Crystal record: Pb6Sn4Se3STe6 (C2)

This crystal was derived from Pb3Sn2Se2Te3 (Imm2; itself made from PbTe by substitution) by replacing 25% of the Se by S in an ordered pattern.

How was it computed?
The geometry is from PBEsol (VASP, 450 eV cutoff) under symmetry constraints. Values from the machine-learned potential MACE-MPA-0 follow a separate relaxation.

Computing times, on virtual CPUs of a shared server
Method | k-points | One run
PBEsol (VASP) | 3×3×3 | 5.2 min on 4 CPUs
HSE06 (VASP) | 2×2×2 | 10 min on 4 CPUs
MACE-MPA-0 | n/a | under 1 s on 1 CPU
One run is the wall time to compute the 20-atom cell from scratch, at fixed geometry with those k-points, plus any analysis of its bands, orbitals and charges, which differs between methods.

The formation energy's elemental references include the S8 molecule.

Where are the atoms?
The crystal is monoclinic, C2 (No. 5), with a = 7.641 Å, b = 22.042 Å, c = 7.638 Å, β = 109.9°. Its sites are S 2a (0, 0.9942, 0); Se 2b (0, 0.4956, 1/2), 2b (0, 0.9016, 1/2), 2a (0, 0.4013, 0); Sn 4c (0.249, 0.2025, 0.748), 4c (0.245, 0.9074, 0.245); Te 2a (0, 0.8032, 0), 2b (0, 0.3049, 1/2), 2b (0, 0.6968, 1/2), 2a (0, 0.1989, 0), 2a (0, 0.6019, 0), 2b (0, 0.1016, 1/2); Pb 4c (0.251, 0.3045, 0.252), 4c (0.246, 0.0909, 0.246), 4c (0.254, 0.4949, 0.245).

What does the calculation predict?
Property | Method and value
Formation energy (eV/atom) | PBEsol gives −0.386, MACE-MPA-0 gives −0.417
Volume per atom (Å³) | PBEsol gives 30.25, MACE-MPA-0 gives 32.13

It has no band gap in PBEsol. mBJ in the program VASP has no result, as it failed a test of convergence.

What is known of its stability?
At 0 K, MACE-MPA-0 finds it unstable, with imaginary vibration at the zone centre (down to 74i cm⁻¹).